Computed properties of AgSn3 (Pm-3m)

AgSn3 was derived from AgBi3 (Pm-3m; itself made from HgBi3 by substitution) by replacing Bi by Sb, then replacing Sb by Sn.

We optimised the atoms and lattice with plane-wave PBE in VASP, keeping the symmetry. For comparison we relaxed it with the machine-learned potential PET-MAD-S 1.6.

Computing times, on virtual CPUs of a shared server
Method | k-points | One run
PBE (VASP) | 8×8×8 | 63 s on 1 CPU
r2SCAN+D3(BJ) (VASP) | 8×8×8 | 3.8 min on 1 CPU
PET-MAD-S 1.6 | n/a | under 1 s on 1 CPU
One run is the wall time to compute the 4-atom cell from scratch, at fixed geometry with those k-points, plus any analysis of its bands, orbitals and charges, which differs between methods.

A machine-learned potential finds that this structure, once disturbed, distorts and gains at least 16 meV per atom. The density of states is a broadened average over interpolated bands, and can be 20% or more from the value at the Fermi level itself. The Fermi velocity is from interpolated bands, which at times puts it 10 to 20% too low. A review of the runs doubts the density of states and mean Fermi velocity, as the k-mesh, or the interpolation on it, may be too coarse.

The crystal is cubic (Pm-3m). Its primitive cell in fractional coordinates:
a, b, c = 4.67, 4.67, 4.67 Å; α, β, γ = 90°, 90°, 90°
Ag 0 0 0
Sn 0 0.5 0.5
Sn 0.5 0 0.5
Sn 0.5 0.5 0

At 0 K, PBE finds no imaginary vibration at the zone centre, though PET-MAD-S 1.6 finds it unstable, with imaginary vibration at the zone centre (down to 33i cm⁻¹). In PBE it is unstable against its elements.

Property | PBE | PET-MAD-S 1.6
Formation energy (eV/atom) | 0.087 | 0.224
Volume per atom (Å³) | 25.46 | 24.42
Bulk modulus (GPa) | n/a | 53
Density of states at E_F (states/eV per atom) | 0.39 | n/a
Highest phonon at Γ (cm⁻¹) | 101 | 102
Mean Fermi velocity (10⁵ m/s) | 8.3 | n/a

It has no band gap in PBE. With 10×10×10 k-points in place of 8×8×8, PBE gives a density of states at E_F of 0.46 states/eV per atom.